Relaxed structures: Pd3Se4

In Pd3Se4, one Se atom in 16 was replaced by Cl or Te. All runs used one cell of 28 atoms, in which the atoms and the lattice relaxed.

Pd3Se4 (I41/amd), relaxed in r2SCAN (our DFT code):
{"group": "I4_1/amd", "origin": 2, "cell": {"a": 7.445, "c": 10.585}, "sites": [["Pd", "4b", 0, 0.25, 0.375], ["Pd", "8c", 0, 0, 0], ["Se", "16h", 0, 0.0196, 0.7609]]}

Pd3Se4 (I41/amd), relaxed in PBEsol (our DFT code):
{"group": "I4_1/amd", "origin": 2, "cell": {"a": 7.381, "c": 10.482}, "sites": [["Pd", "4b", 0, 0.25, 0.375], ["Pd", "8c", 0, 0, 0], ["Se", "16h", 0, 0.0199, 0.7608]]}

Pd3Se4 (I41/amd), relaxed in BEEF-vdW (VASP):
{"group": "I4_1/amd", "origin": 2, "cell": {"a": 7.574, "c": 10.767}, "sites": [["Pd", "4b", 0, 0.25, 0.375], ["Pd", "8c", 0, 0, 0], ["Se", "16h", 0, 0.0206, 0.7613]]}

Pd3Se4 (I41/amd), relaxed in HSE06 (our DFT code):
{"group": "I4_1/amd", "origin": 2, "cell": {"a": 7.414, "c": 10.524}, "sites": [["Pd", "4b", 0, 0.25, 0.375], ["Pd", "8c", 0, 0, 0], ["Se", "16h", 0, 0.0221, 0.7619]]}

Pd3Se4 (I41/amd), relaxed in HSE12s (our DFT code):
{"group": "I4_1/amd", "origin": 2, "cell": {"a": 7.402, "c": 10.503}, "sites": [["Pd", "4b", 0, 0.25, 0.375], ["Pd", "8c", 0, 0, 0], ["Se", "16h", 0, 0.0224, 0.7619]]}

Cl substituting for Se in Pd3Se4 (I41/amd), 1 in 16, relaxed in r2SCAN (our DFT code):
28
Lattice="-5.2498 0 5.2498 -5.287 -0.0322 -5.287 -0.0321 -10.5781 -0.0321" pbc="T T T"
Se -6.509 -9.39 -4.104
Se -4.092 -1.212 -4.092
Pd -3.986 -9.268 -3.986
Pd -6.603 -1.336 -3.961
Se -3.86 -6.731 -3.86
Se -6.704 -3.867 -3.883
Pd -2.764 -2.757 -2.764
Pd -7.912 -7.964 -2.662
Se -9.133 -3.867 -1.454
Se -6.701 -1.452 -1.451
Se -3.856 -9.157 -1.445
Se -1.43 -6.715 -1.43
Pd -9.211 -1.336 -1.353
Se -9.354 -9.39 -1.26
Pd -1.331 -9.221 -1.331
Pd -3.969 -6.626 -1.331
Pd -6.597 -4.003 -1.347
Cl -1.309 -1.297 -1.309
Se -6.495 -6.524 -1.246
Se -4.073 -4.109 -1.223
Pd -5.31 -0.04 -0.06
Pd -0.02 -5.306 -0.02
Se -4.052 -6.502 1.198
Se -6.473 -4.109 1.177
Pd -6.581 -6.626 1.281
Pd -3.943 -3.962 1.307
Se -6.695 -9.157 1.394
Se -3.848 -1.426 1.402

Cl substituting for Se in Pd3Se4 (I41/amd), 1 in 16, relaxed in PBEsol (our DFT code):
28
Lattice="-5.2019 0 5.2019 -5.2411 -0.044 -5.2411 -0.0439 -10.4731 -0.0439" pbc="T T T"
Se -6.462 -9.31 -4.08
Se -4.058 -1.214 -4.058
Pd -3.96 -9.185 -3.96
Se -6.653 -3.843 -3.855
Pd -6.547 -1.335 -3.94
Se -3.835 -6.677 -3.835
Pd -2.714 -2.71 -2.714
Pd -7.847 -7.897 -2.645
Se -9.057 -3.843 -1.451
Se -6.652 -1.447 -1.45
Se -3.831 -9.075 -1.446
Se -1.428 -6.656 -1.428
Se -9.282 -9.31 -1.26
Pd -1.328 -9.144 -1.328
Pd -3.941 -6.567 -1.329
Pd -6.546 -3.968 -1.344
Pd -9.142 -1.335 -1.345
Cl -1.294 -1.289 -1.294
Se -6.444 -6.467 -1.242
Se -4.044 -4.07 -1.217
Pd -5.265 -0.044 -0.063
Pd -0.027 -5.253 -0.027
Se -4.024 -6.441 1.178
Se -6.419 -4.07 1.158
Pd -6.531 -6.567 1.26
Pd -3.914 -3.927 1.288
Se -6.647 -9.075 1.371
Se -3.816 -1.413 1.386

Cl substituting for Se in Pd3Se4 (I41/amd), 1 in 16, relaxed in BEEF-vdW (VASP):
28
Lattice="-5.3402 0 5.3402 -5.3781 -0.0358 -5.3781 -0.0356 -10.7702 -0.0356" pbc="T T T"
Se -6.613 -9.567 -4.179
Se -4.168 -1.228 -4.168
Pd -4.05 -9.436 -4.05
Pd -6.715 -1.36 -4.03
Se -3.924 -6.862 -3.924
Se -6.826 -3.932 -3.948
Pd -2.824 -2.823 -2.824
Pd -8.051 -8.111 -2.711
Se -3.915 -9.317 -1.473
Se -1.461 -6.843 -1.461
Se -9.288 -3.932 -1.486
Se -6.82 -1.486 -1.48
Pd -1.352 -9.387 -1.352
Pd -4.041 -6.748 -1.356
Pd -6.714 -4.08 -1.374
Pd -9.37 -1.36 -1.375
Se -9.519 -9.567 -1.273
Se -6.606 -6.641 -1.266
Cl -1.343 -1.33 -1.343
Se -4.153 -4.194 -1.241
Pd -5.397 -0.04 -0.057
Pd -0.021 -5.398 -0.021
Se -4.128 -6.613 1.212
Se -6.581 -4.194 1.187
Pd -6.696 -6.748 1.299
Pd -4.012 -4.033 1.328
Se -6.813 -9.317 1.425
Se -3.906 -1.458 1.435

Cl substituting for Se in Pd3Se4 (I41/amd), 1 in 16, relaxed in HSE06 (our DFT code):
28
Lattice="-5.2412 0 5.2412 -5.2637 -0.0299 -5.2637 -0.0299 -10.5012 -0.0299" pbc="T T T"
Se -6.462 -9.325 -4.094
Se -4.089 -1.187 -4.089
Pd -3.963 -9.192 -3.963
Se -3.815 -6.679 -3.815
Se -6.688 -3.829 -3.844
Pd -2.779 -2.764 -2.779
Pd -7.874 -7.909 -2.633
Se -6.703 -1.445 -1.462
Se -3.826 -9.079 -1.445
Se -1.429 -6.675 -1.429
Se -9.085 -3.829 -1.447
Pd -1.327 -9.162 -1.327
Pd -3.945 -6.572 -1.31
Pd -6.569 -3.97 -1.328
Cl -1.311 -1.284 -1.311
Se -9.335 -9.325 -1.221
Se -6.448 -6.465 -1.207
Se -4.071 -4.083 -1.195
Pd -5.316 -0.046 -0.075
Pd -0.015 -5.28 -0.015
Se -4.045 -6.445 1.196
Se -6.436 -4.083 1.17
Pd -6.551 -6.572 1.296
Pd -3.926 -3.928 1.315
Pd -1.314 -1.295 1.307
Se -6.686 -9.079 1.415
Se -3.829 -1.419 1.413
Pd -3.934 -1.295 3.927

Cl substituting for Se in Pd3Se4 (I41/amd), 1 in 16, relaxed in HSE12s (our DFT code):
28
Lattice="-5.2335 0 5.2335 -5.254 -0.0256 -5.254 -0.0256 -10.4836 -0.0256" pbc="T T T"
Se -6.445 -9.308 -4.085
Se -4.082 -1.18 -4.082
Pd -3.952 -9.173 -3.952
Pd -6.564 -1.321 -3.949
Se -3.805 -6.665 -3.805
Se -6.675 -3.817 -3.831
Pd -2.777 -2.764 -2.777
Pd -7.861 -7.892 -2.628
Se -6.69 -1.44 -1.456
Se -3.815 -9.058 -1.439
Se -1.425 -6.662 -1.425
Se -9.065 -3.817 -1.441
Pd -1.322 -9.146 -1.322
Pd -3.937 -6.557 -1.305
Pd -6.555 -3.961 -1.322
Pd -9.182 -1.321 -1.33
Cl -1.306 -1.281 -1.306
Se -9.319 -9.308 -1.211
Se -6.435 -6.449 -1.201
Se -4.063 -4.074 -1.188
Pd -5.305 -0.045 -0.072
Pd -0.014 -5.27 -0.014
Se -4.039 -6.431 1.195
Se -6.421 -4.074 1.17
Pd -6.539 -6.557 1.296
Pd -3.917 -3.919 1.316
Se -6.672 -9.058 1.419
Se -3.817 -1.416 1.416

Te substituting for Se in Pd3Se4 (I41/amd), 1 in 16, relaxed in r2SCAN (our DFT code):
28
Lattice="-5.3052 0 5.3052 -5.2682 0.0392 -5.2682 0.0391 -10.6309 0.0391" pbc="T T T"
Pd -5.22 -5.239 -5.22
Se -4.074 -1.168 -4.074
Pd -3.923 -9.259 -3.923
Pd -6.591 -1.29 -3.888
Se -3.819 -6.722 -3.819
Se -6.68 -3.831 -3.795
Pd -2.743 -2.756 -2.743
Se -3.828 -9.145 -1.386
Se -1.396 -6.683 -1.396
Se -9.101 -3.831 -1.374
Pd -1.292 -9.233 -1.292
Pd -3.94 -6.624 -1.282
Pd -6.579 -3.973 -1.273
Se -6.642 -1.42 -1.336
Pd -9.193 -1.29 -1.285
Te -1.264 -1.241 -1.264
Se -6.481 -6.522 -1.176
Se -4.065 -4.112 -1.172
Pd -5.202 -10.573 0.103
Se -1.192 -9.413 1.25
Se -6.478 -4.112 1.24
Se -4.049 -6.524 1.256
Pd -6.587 -6.624 1.365
Pd -3.943 -3.985 1.362
Se -6.691 -9.145 1.477
Se -3.843 -1.446 1.462
Pd -2.637 -7.986 2.668
Se -4.055 -9.413 4.113

Te substituting for Se in Pd3Se4 (I41/amd), 1 in 16, relaxed in PBEsol (our DFT code):
28
Lattice="-5.2564 0 5.2564 -5.2268 0.0374 -5.2268 0.0374 -10.5226 0.0374" pbc="T T T"
Pd -5.179 -5.19 -5.179
Se -4.045 -1.158 -4.045
Pd -3.892 -9.168 -3.892
Pd -6.538 -1.275 -3.856
Se -3.786 -6.655 -3.786
Se -6.628 -3.793 -3.769
Pd -2.726 -2.732 -2.726
Se -3.794 -9.057 -1.378
Se -1.388 -6.614 -1.388
Se -9.025 -3.793 -1.372
Pd -1.28 -9.133 -1.28
Pd -3.909 -6.56 -1.273
Pd -6.526 -3.935 -1.27
Se -6.589 -1.407 -1.333
Pd -9.112 -1.275 -1.281
Te -1.253 -1.23 -1.253
Se -6.424 -6.458 -1.168
Se -4.036 -4.071 -1.165
Pd -5.16 -10.47 0.097
Se -1.179 -9.313 1.237
Se -4.017 -6.459 1.24
Se -6.421 -4.071 1.221
Pd -6.53 -6.56 1.348
Pd -3.911 -3.942 1.346
Se -3.809 -1.428 1.447
Se -6.634 -9.057 1.463
Pd -2.614 -7.901 2.643
Se -4.02 -9.313 4.077

Te substituting for Se in Pd3Se4 (I41/amd), 1 in 16, relaxed in BEEF-vdW (VASP):
28
Lattice="-5.3972 0 5.3972 -5.3579 0.0427 -5.3579 0.0426 -10.812 0.0426" pbc="T T T"
Pd -5.307 -5.327 -5.307
Se -4.148 -1.179 -4.148
Pd -3.99 -9.414 -3.99
Pd -6.703 -1.309 -3.953
Se -3.876 -6.839 -3.876
Se -6.797 -3.89 -3.852
Pd -2.788 -2.8 -2.788
Se -3.887 -9.295 -1.413
Se -1.423 -6.801 -1.423
Se -9.25 -3.89 -1.4
Se -6.761 -1.446 -1.364
Pd -1.312 -9.389 -1.312
Pd -4.006 -6.735 -1.301
Pd -6.689 -4.038 -1.292
Pd -9.351 -1.309 -1.305
Te -1.277 -1.256 -1.277
Se -6.585 -6.627 -1.188
Se -4.137 -4.184 -1.184
Pd -5.29 -10.753 0.107
Se -1.206 -9.578 1.266
Se -4.123 -6.63 1.274
Se -6.581 -4.184 1.26
Pd -6.699 -6.735 1.391
Pd -4.008 -4.053 1.389
Se -6.811 -9.295 1.51
Se -3.905 -1.475 1.492
Pd -2.682 -8.124 2.715
Se -4.131 -9.578 4.191

Te substituting for Se in Pd3Se4 (I41/amd), 1 in 16, relaxed in HSE06 (our DFT code):
28
Lattice="-5.2903 0 5.2903 -5.2388 0.0573 -5.2388 0.0573 -10.5702 0.0573" pbc="T T T"
Pd -5.179 -5.184 -5.179
Se -4.061 -1.14 -4.061
Pd -3.887 -9.196 -3.887
Pd -6.554 -1.267 -3.859
Se -3.774 -6.684 -3.774
Se -6.653 -3.779 -3.749
Pd -2.717 -2.729 -2.717
Se -3.781 -9.074 -1.375
Se -1.392 -6.646 -1.392
Se -9.04 -3.779 -1.363
Pd -1.27 -9.175 -1.27
Pd -3.912 -6.576 -1.262
Pd -6.542 -3.935 -1.251
Se -6.616 -1.411 -1.326
Pd -9.149 -1.267 -1.264
Te -1.241 -1.22 -1.241
Se -6.43 -6.461 -1.139
Se -4.052 -4.088 -1.143
Pd -5.152 -10.501 0.138
Se -1.162 -9.374 1.246
Se -6.433 -4.088 1.238
Se -4.039 -6.469 1.251
Pd -6.552 -6.576 1.379
Pd -3.923 -3.957 1.367
Se -6.665 -9.074 1.509
Se -3.811 -1.446 1.479
Pd -2.622 -7.942 2.668
Se -4.045 -9.374 4.129

Te substituting for Se in Pd3Se4 (I41/amd), 1 in 16, relaxed in HSE12s (our DFT code):
28
Lattice="-5.2827 0 5.2827 -5.2299 0.0582 -5.2299 0.0582 -10.5509 0.0582" pbc="T T T"
Pd -5.17 -5.174 -5.17
Se -4.057 -1.136 -4.057
Pd -3.88 -9.178 -3.88
Pd -6.543 -1.264 -3.851
Se -3.766 -6.672 -3.766
Se -6.643 -3.77 -3.74
Pd -2.712 -2.722 -2.712
Se -3.773 -9.055 -1.374
Se -1.391 -6.632 -1.391
Se -9.022 -3.77 -1.361
Pd -1.268 -9.158 -1.268
Pd -3.905 -6.563 -1.259
Se -6.605 -1.409 -1.322
Pd -9.134 -1.264 -1.26
Pd -6.53 -3.927 -1.248
Te -1.239 -1.217 -1.239
Se -6.417 -6.448 -1.134
Se -4.046 -4.081 -1.138
Pd -5.143 -10.48 0.14
Se -1.158 -9.359 1.242
Se -4.034 -6.456 1.248
Se -6.42 -4.081 1.236
Pd -6.541 -6.563 1.378
Pd -3.916 -3.95 1.367
Se -6.657 -9.055 1.51
Se -3.803 -1.444 1.48
Pd -2.617 -7.928 2.665
Se -4.041 -9.359 4.125
